Ta4SeS7 (R3m)

This crystal was modelled from TaSe2 (R-3m) by replacing 87.5% of the Se by S in an ordered pattern.

We optimised the atoms and lattice with plane-wave r2SCAN+D3(BJ) in our DFT code, keeping the symmetry. For comparison we relaxed it with rVV10 (our DFT code) and SCAN+rVV10 (VASP).

Computing times, on virtual CPUs of a shared AMD EPYC server
Method | k-points | One run
r2SCAN+D3(BJ) (our DFT code) | 5×5×5 | 60 s on 1 CPU
rVV10 (our DFT code) | 5×5×5 | 34 s on 1 CPU
r2SCAN (VASP) | 5×5×5 | not given
SCAN+rVV10 (VASP) | 5×5×5 | not given
One run is the wall time to compute the 12-atom cell from scratch, at fixed geometry with those k-points, plus any analysis of its bands, orbitals and charges, which differs between methods.

The formation energy's elemental references include the S8 molecule. SCAN+rVV10 is the meta-GGA SCAN with nonlocal correlation for dispersion forces. The density of states is a broadened average over interpolated bands, and can be 20% or more from the value at the Fermi level itself.

Property | Method and value
Formation energy (eV/atom) | r2SCAN+D3(BJ) gives −1.215, rVV10 gives −1.080, SCAN+rVV10 gives −1.117
Volume per atom (Å³) | r2SCAN+D3(BJ) gives 20.15, rVV10 gives 20.77, SCAN+rVV10 gives 20.16
Bulk modulus (GPa) | r2SCAN+D3(BJ) gives 47, rVV10 gives 46
Density of states within 0.4 eV of E_F (states/eV per atom) | r2SCAN+D3(BJ) gives 0.44, rVV10 gives 0.48, SCAN+rVV10 gives 0.43

It has no band gap in r2SCAN+D3(BJ), and the states at the Fermi level are mainly Ta d.

At 0 K, rVV10 finds no imaginary vibration at the zone centre.

The crystal is trigonal (R3m). Its primitive cell in POSCAR format:
Ta4SeS7
1.0
6.7489 0 0
3.3744 -5.8447 0
-3.3744 1.9482 -6.1299
S Se Ta
7 1 4
Direct
0.7496 0.7496 0.2478
0.7496 0.2486 0.2478
0.2486 0.7496 0.2478
0.2508 0.2508 0.2523
0.2519 0.2519 0.7552
0.2519 0.7514 0.7552
0.7514 0.2519 0.7552
0.7427 0.7427 0.7282
0.0027 0.0027 0.0026
0.0027 0.4973 0.0026
0.4973 0.0027 0.0026
0.5008 0.5008 0.0024